Trigonal K4CuBr5 from first principles

K4CuBr5 was modelled from Li4CuBr5 (R3m) by replacing Li by K.

Method
VASP relaxed the cell in HSE06, with PBE PAW potentials (K_sv, Cu, Br), a 520 eV cutoff, Gaussian smearing of 0.02 eV, 25% exact exchange screened at 0.2 1/Å, and energies, forces and stresses corrected to twice the k-points along each axis by r2SCAN's change. A copy was also relaxed with r2SCAN (VASP) and the machine-learned potential PET-MAD-S 1.6.

Computing times, on virtual CPUs of a shared Intel Xeon server
Method | k-points | One run
HSE06 (VASP) | 3×3×3 | 8.5 min on 16 CPUs
r2SCAN (VASP) | 6×6×6 | 4.4 min on 16 CPUs
HSE12 (VASP) | 3×3×3 | 4.2 min on 16 CPUs
PET-MAD-S 1.6 | n/a | under 1 s on 1 CPU
One run is the wall time to compute the 10-atom cell from scratch, at fixed geometry with those k-points, plus any analysis of its bands, orbitals and charges, which differs between methods. Semilocal runs correct the energies, forces and stresses of HSE06 (VASP) for a coarse k-mesh, and a single run's time leaves them out.

A machine-learned potential finds that this structure, once disturbed, distorts and gains at least 135 meV per atom. The formation energy's elemental references include the Br2 molecule. The HSE06 k-mesh is coarse, which can put its gap about 0.1 eV off.

Structure
The crystal is trigonal, R3m (No. 160, hexagonal axes), with a = 4.862 Å, c = 64.090 Å. Its sites are K 3a (0, 0, 0.9967), 3a (0, 0, 0.8071), 3a (0, 0, 0.5915), 3a (0, 0, 0.4019); Cu 3a (0, 0, 0.1986); Br 3a (0, 0, 0.9471), 3a (0, 0, 0.7576), 3a (0, 0, 0.5417), 3a (0, 0, 0.3523), 3a (0, 0, 0.1613).

Properties
Property | HSE06 | r2SCAN | PET-MAD-S 1.6
Band gap (eV) | 3.01 | 1.42 | n/a
Formation energy (eV/atom) | −1.500 | −1.554 | −1.564
Volume per atom (Å³) | 43.74 | 41.84 | 42.31
Harmonic-mean electron mass (m_e) | n/a | 0.528 | n/a
Harmonic-mean hole mass (m_e) | n/a | 3.40 | n/a

In HSE06 the gap is direct; the valence edge is mainly Cu d. Local-orbital LDA in the program SIESTA disagrees on the harmonic-mean hole mass, giving 1.34 m_e.

Stability
At 0 K, PET-MAD-S 1.6 finds it unstable, with imaginary vibration at the zone centre (down to 100i cm⁻¹).